Relaxed structures: WMoTe4

In WMoTe4, a fraction x of the Mo atoms was replaced by Pt. Every composition used one cell of 12 atoms with 2 of these sites, and the atoms and the lattice relaxed.

W2MoPtTe8 (Pm), unstable to distortion according to a learned potential, relaxed in PBE+D3(BJ) (GPAW):
{"group": "Pm", "cell": {"a": 6.277, "b": 3.573, "c": 13.058, "beta": 96.11}, "sites": [["Mo", "1a", 0.6698, 0, 0.4971], ["Pt", "1b", 0.2852, 0.5, 0.5004], ["Te", "1a", 0.0362, 0, 0.3887], ["Te", "1a", 0.4358, 0, 0.6512], ["Te", "1a", 0.6133, 0, 0.1105], ["Te", "1a", 0.8981, 0, 0.8432], ["Te", "1b", 0.1255, 0.5, 0.1603], ["Te", "1b", 0.4132, 0.5, 0.8924], ["Te", "1b", 0.5657, 0.5, 0.3461], ["Te", "1b", 0.9301, 0.5, 0.6062], ["W", "1a", 0.1941, 0, 0.0105], ["W", "1b", 0.8328, 0.5, 0.9934]]}

WPtTe4 (P21/m), relaxed in PBE+D3(BJ) (GPAW):
{"group": "P2_1/m", "cell": {"a": 6.543, "b": 3.696, "c": 12.579, "beta": 99.7}, "sites": [["Pt", "2e", 0.2498, 0.75, 0.4954], ["Te", "2e", 0.0309, 0.25, 0.3746], ["Te", "2e", 0.1384, 0.75, 0.1585], ["Te", "2e", 0.388, 0.75, 0.8879], ["Te", "2e", 0.452, 0.25, 0.6248], ["W", "2e", 0.1833, 0.25, 0.0061]]}
